WSn3S8 (Imm2)

This crystal was derived from WMo3S8 (Imm2; itself made from MoS2 by substitution) by replacing Mo by Sn.

How was it computed?
PBE+D3(BJ): plane-wave DFT (VASP), gave the structure

Computing times, on virtual CPUs of a shared server
Method | k-points | One run
PBE+D3(BJ) (VASP) | 10×10×10 | 3.1 min on 8 CPUs
One run is the wall time to compute the 12-atom cell from scratch, at fixed geometry with those k-points, plus any analysis of its bands, orbitals and charges, which differs between methods.

A machine-learned potential finds that this structure, once disturbed, distorts and gains at least 124 meV per atom. The density of states is a broadened average over interpolated bands, and can be 20% or more from the value at the Fermi level itself. The formation energy's elemental references include the S8 molecule.

Where are the atoms?
Orthorhombic, Imm2 (No. 44), with a = 3.478 Å, b = 23.489 Å, c = 6.239 Å
S 4d (0, 0.3209, 0.660), 4d (0, 0.0663, 0.373), 4d (0, 0.1831, 0.672), 4d (0, 0.4360, 0.298)
Sn 2b (1/2, 0, 0.165), 4d (0, 0.2466, 0.334)
W 2a (0, 0, 0.661)

What does the calculation predict?
Property | PBE+D3(BJ)
Formation energy (eV/atom) | −0.325
Volume per atom (Å³) | 21.23
Density of states within 0.4 eV of E_F (states/eV per atom) | 0.22

It has no band gap in PBE+D3(BJ), and the states at the Fermi level are mainly W d and S p.